NaAlSiO4 (P63)

NaAlSiO4 was modelled from KAlSiO4 (P63) by replacing K by Na.

Method
PBE: plane-wave DFT (VASP), gave the structure
HSE06@PBE: hybrid DFT (GPAW), at the PBE geometry
SevenNet-l3i5: machine-learned potential, relaxed for itself

Computing times, on virtual CPUs of a shared server
Method | k-points | One run
PBE (VASP) | 6×6×3 | not given
HSE06@PBE (GPAW) | 3×3×2 | 88 s on 4 CPUs
SevenNet-l3i5 | n/a | under 1 s on 1 CPU
One run is the wall time to compute the 14-atom cell from scratch, at fixed geometry with those k-points, plus any analysis of its bands, orbitals and charges, which differs between methods.

A machine-learned potential finds that this structure, once disturbed, distorts and gains at least 29 meV per atom. The HSE06@PBE k-mesh misses a band edge, which was reached by a step of 0.11 eV along the PBE bands. In PBE, the valence edge lies off the points of symmetry and was only roughly located, which at times puts the hole mass 10% or more off.

Structure
The crystal is hexagonal (P63). Its primitive cell in extended XYZ format, in Å:
14
Lattice="5.1236 0 0 -2.5618 4.4371 0 0 0 8.9106" pbc="T T T"
O 3.473 2.746 8.7
O -0.641 4.38 4.245
O 1.553 2.802 4.245
O 1.009 1.635 8.7
O 3.203 0.057 8.7
O -0.911 1.691 4.245
O 2.562 1.479 6.573
O 0 2.958 2.118
Al 0 2.958 0.38
Al 2.562 1.479 4.835
Si 2.562 1.479 8.203
Si 0 2.958 3.748
Na 0 0 7.223
Na 0 0 2.768

Properties
Property | Method and value
Band gap (eV) | PBE gives 4.04, HSE06@PBE gives 5.71
Formation energy (eV/atom) | PBE gives −2.731, SevenNet-l3i5 gives −2.725
Volume per atom (Å³) | PBE gives 14.47, SevenNet-l3i5 gives 14.42
Harmonic-mean electron mass (m_e) | PBE gives 0.506
Harmonic-mean hole mass (m_e) | PBE gives 2.16

In PBE the gap is indirect; the valence edge is mainly O p; the conduction edge is mainly O s and Na s.

Stability
At 0 K, SevenNet-l3i5 finds it unstable, with imaginary vibration at the zone centre (down to 60i cm⁻¹).